Relaxed structures: Sm2Fe2O3Se2

Films of Sm2Fe2O3Se2 with (100) faces were cut to different thicknesses. Each has the bulk's composition, and bare surfaces. The in-plane lattice was held at the bulk's, and all atoms relaxed.

Sm2Fe2O3Se2 (I4/mmm), spin-polarized, relaxed in PBEsol:
{"group": "I4/mmm", "cell": {"a": 3.906, "c": 18.103}, "sites": [["Fe", "4c", 0, 0.5, 0], ["O", "2a", 0, 0, 0], ["O", "4d", 0, 0.5, 0.25], ["Se", "4e", 0, 0, 0.4063], ["Sm", "4e", 0, 0, 0.1865]]}

The (100) surface of Sm2Fe2O3Se2 (I4/mmm), 3.9 Å film, spin-polarized, relaxed in PBEsol:
18
Lattice="18.1033 0 0 0 3.9057 0 0 0 14.9524" pbc="T T F"
Se 1.656 1.953 5.394
Se 16.447 1.953 5.394
Fe 0 0 5.624
O 5.252 0 6.792
O 12.851 0 6.792
Fe 0 1.953 7.24
Sm 3.116 0 7.337
Sm 14.987 0 7.337
O 9.052 1.953 7.322
O 0 0 7.63
Sm 5.936 1.953 7.615
Sm 12.168 1.953 7.615
Fe 9.052 0 7.713
O 3.799 1.953 8.16
O 14.304 1.953 8.16
Fe 9.052 1.953 9.329
Se 7.395 0 9.558
Se 10.708 0 9.558

The (100) surface of Sm2Fe2O3Se2 (I4/mmm), 3.9 Å film, spin-polarized, relaxed in r2SCAN:
18
Lattice="18.8066 0 0 0 3.9882 0 0 0 14.9524" pbc="T T F"
Se 1.766 1.994 5.484
Se 17.041 1.994 5.484
Fe 0 0 5.685
O 5.424 0 6.774
O 13.382 0 6.774
Fe 0 1.994 7.25
Sm 3.293 0 7.331
Sm 15.514 0 7.331
O 9.403 1.994 7.294
Sm 6.111 1.994 7.622
Sm 12.696 1.994 7.622
O 0 0 7.658
Fe 9.403 0 7.703
O 3.979 1.994 8.179
O 14.828 1.994 8.179
Fe 9.403 1.994 9.268
Se 7.638 0 9.468
Se 11.169 0 9.468
